Cd4SnO5 (I4)

Cd4SnO5 was modelled from Cd4ZnO5 (I4) by replacing Zn by Sn.

How was it computed?
VASP relaxed the cell in r2SCAN, with PBE PAW potentials (O, Cd, Sn_d), a 520 eV cutoff, Gaussian smearing of 0.1 eV. That geometry also served for the hybrid HSE06 (VASP). A copy was also relaxed with PBEsol (VASP).

Computing times, on virtual CPUs of a shared Intel Xeon server
Method | k-points | One run
r2SCAN (VASP) | 7×7×7 | not given
r2SCAN (GPAW) | 7×7×7 | 8.8 min on 8 CPUs
PBEsol (VASP) | 7×7×7 | not given
SCAN+rVV10 (VASP) | 7×7×7 | not given
HSE06 (VASP) | 4×4×4 | not given
One run is the wall time to compute the 10-atom cell from scratch, at fixed geometry with those k-points, plus any analysis of its bands, orbitals and charges, which differs between methods.

Where are the atoms?
The crystal is tetragonal (I4). Its primitive cell in POSCAR format:
Cd4SnO5
1.0
-3.6977 3.6977 2.5114
3.6977 -3.6977 2.5114
3.6977 3.6977 -2.5114
O Sn Cd
5 1 4
Direct
0.887 0.887 0
0.624 0.8238 0.4096
0.2145 0.624 0.8003
0.4142 0.2145 0.5904
0.8238 0.4142 0.1997
0.4824 0.4824 0
0.1052 0.3046 0.3962
0.709 0.1052 0.8007
0.9083 0.709 0.6038
0.3046 0.9083 0.1993

Cd has 6 O at 2.29 to 2.57 Å; Sn has 5 O at 2.03 to 2.39 Å.

What does the calculation predict?
Property | Method and value
Band gap (eV) | r2SCAN gives 1.28, HSE06 gives 1.79, PBEsol gives 0.85
Formation energy (eV/atom) | r2SCAN gives −1.205, PBEsol gives −1.074
Volume per atom (Å³) | r2SCAN gives 13.74, PBEsol gives 13.55
Harmonic-mean electron mass (m_e) | r2SCAN gives 0.743, PBEsol gives 0.654
Harmonic-mean hole mass (m_e) | r2SCAN gives 1.28

In r2SCAN the gap is indirect; the valence edge is mainly O p and Sn s; the conduction edge is mainly Cd s and O p.

What is known of its stability?
At 0 K, the machine-learned potential MACE-MPA-0 finds it unstable, with imaginary vibration in a supercell of 80 atoms (down to 54i cm⁻¹).